NbWGeSi3 (Cm)

The starting structure is that of WSi2 (I4/mmm), with 1/2 of the W replaced by Nb and 1/4 of the Si replaced by Ge in one ordered arrangement.

How was it computed?
The geometry is from r2SCAN (VASP, 500 eV cutoff) under symmetry constraints. Values from PBEsol (GPAW), the machine-learned potential MACE-MPA-0 and LAK (VASP) follow a separate relaxation.

Computing times, on virtual CPUs of a shared server
Method | k-points | One run
r2SCAN (VASP) | 12×12×6 | not given
r2SCAN (GPAW) | 12×12×6 | 3.9 min on 8 CPUs
PBEsol (GPAW) | 12×12×6 | 3.4 min on 6 CPUs
LAK (VASP) | 12×12×6 | not given
MACE-MPA-0 | n/a | under 1 s on 1 CPU
One run is the wall time to compute the 6-atom cell from scratch, at fixed geometry with those k-points, plus any analysis of its bands, orbitals and charges, which differs between methods.

The density of states is a broadened average over interpolated bands, and can be 20% or more from the value at the Fermi level itself. The k-mesh alone can make changes of about 3% in the density of states, so its trend here is hardly resolved.

Where are the atoms?
The crystal is monoclinic (Cm). Its primitive cell in JSON:
{"lattice_angstrom": [[4.3431, -1.6351, 0.0264], [4.3431, 1.6351, 0.0264], [-2.4842, 0.0, 6.066]], "species": ["Si", "Si", "Si", "Ge", "Nb", "W"], "fractional": [[0.3345, 0.3345, 0.6579], [0.6648, 0.6648, 0.3349], [0.3363, 0.3363, 0.1788], [0.6671, 0.6671, 0.8307], [0.9993, 0.9993, 0.0023], [0.9979, 0.9979, 0.4954]]}

What does the calculation predict?
Property | r2SCAN | PBEsol | MACE-MPA-0 | LAK
Formation energy (eV/atom) | −0.289 | −0.434 | −0.341 | −0.189
Volume per atom (Å³) | 14.39 | 14.29 | 14.41 | 14.65
Bulk modulus (GPa) | n/a | n/a | 207 | n/a
Density of states at E_F (states/eV per atom) | 0.24 | 0.26 | n/a | 0.24

It has no band gap in r2SCAN, and the states at the Fermi level are mainly Nb d and W d.

What is known of its stability?
At 0 K, MACE-MPA-0 finds no imaginary vibration in a supercell of 48 atoms.